Relaxed structures: TaMoSe3Te

In TaMoSe3Te, one Se atom in 12 (site 1 of 3) was replaced by N or P. All runs used one cell of 24 atoms, in which the atoms and the lattice relaxed.

TaMoSe3Te (P3m1), relaxed in LDA (VASP):
{"group": "P3m1", "cell": {"a": 3.375, "c": 12.957}, "sites": [["Mo", "1b", "1/3", "2/3", 0.2444], ["Se", "1b", "1/3", "2/3", 0.8902], ["Se", "1c", "2/3", "1/3", 0.1196], ["Se", "1c", "2/3", "1/3", 0.3695], ["Ta", "1c", "2/3", "1/3", 0.7635], ["Te", "1b", "1/3", "2/3", 0.6129]]}

N substituting for Se (site 1 of 3) in TaMoSe3Te (P3m1), 1 in 12, relaxed in rev-vdW-DF2 (Quantum ESPRESSO):
{"group": "P3m1", "cell": {"a": 6.788, "c": 13.423}, "sites": [["Mo", "1a", 0, 0, 0.7531], ["Mo", "3d", 0.5001, 0.0001, 0.7541], ["N", "1a", 0, 0, 0.1711], ["Se", "1c", "2/3", "1/3", 0.6312], ["Se", "1c", "2/3", "1/3", 0.8762], ["Se", "3d", 0.0003, 0.5001, 0.1091], ["Se", "3d", 0.1661, 0.3321, 0.8763], ["Se", "3d", 0.1673, 0.3346, 0.6314], ["Ta", "1c", "2/3", "1/3", 0.2359], ["Ta", "3d", 0.1561, 0.3123, 0.2292], ["Te", "1a", 0, 0, 0.397], ["Te", "3d", 0.0071, 0.5035, 0.3784]]}

P substituting for Se (site 1 of 3) in TaMoSe3Te (P3m1), 1 in 12, relaxed in rev-vdW-DF2 (Quantum ESPRESSO):
{"group": "P3m1", "cell": {"a": 6.849, "c": 13.268}, "sites": [["Mo", "1a", 0, 0, 0.7562], ["Mo", "3d", 0.5, 0, 0.7567], ["P", "1a", 0, 0, 0.1191], ["Se", "1c", "2/3", "1/3", 0.6334], ["Se", "1c", "2/3", "1/3", 0.8796], ["Se", "3d", 0.0003, 0.5001, 0.111], ["Se", "3d", 0.1662, 0.3325, 0.8797], ["Se", "3d", 0.1669, 0.3339, 0.6334], ["Ta", "1c", "2/3", "1/3", 0.2349], ["Ta", "3d", 0.1601, 0.3203, 0.2331], ["Te", "1a", 0, 0, 0.3885], ["Te", "3d", 0.0008, 0.5004, 0.3821]]}

P substituting for Se (site 1 of 3) in TaMoSe3Te (P3m1), 1 in 12, relaxed in LDA (VASP):
{"group": "P3m1", "cell": {"a": 6.73, "c": 12.97}, "sites": [["Mo", "1a", 0, 0, 0.7564], ["Mo", "3d", 0.5, 0, 0.757], ["P", "1a", 0, 0, 0.1159], ["Se", "1c", "2/3", "1/3", 0.6317], ["Se", "1c", "2/3", "1/3", 0.8819], ["Se", "3d", 0.1661, 0.3322, 0.8819], ["Se", "3d", 0.167, 0.3339, 0.6317], ["Se", "3d", 0.5, 0.0001, 0.1083], ["Ta", "1c", "2/3", "1/3", 0.2346], ["Ta", "3d", 0.1605, 0.321, 0.2329], ["Te", "1a", 0, 0, 0.3901], ["Te", "3d", 0.0012, 0.5006, 0.3847]]}
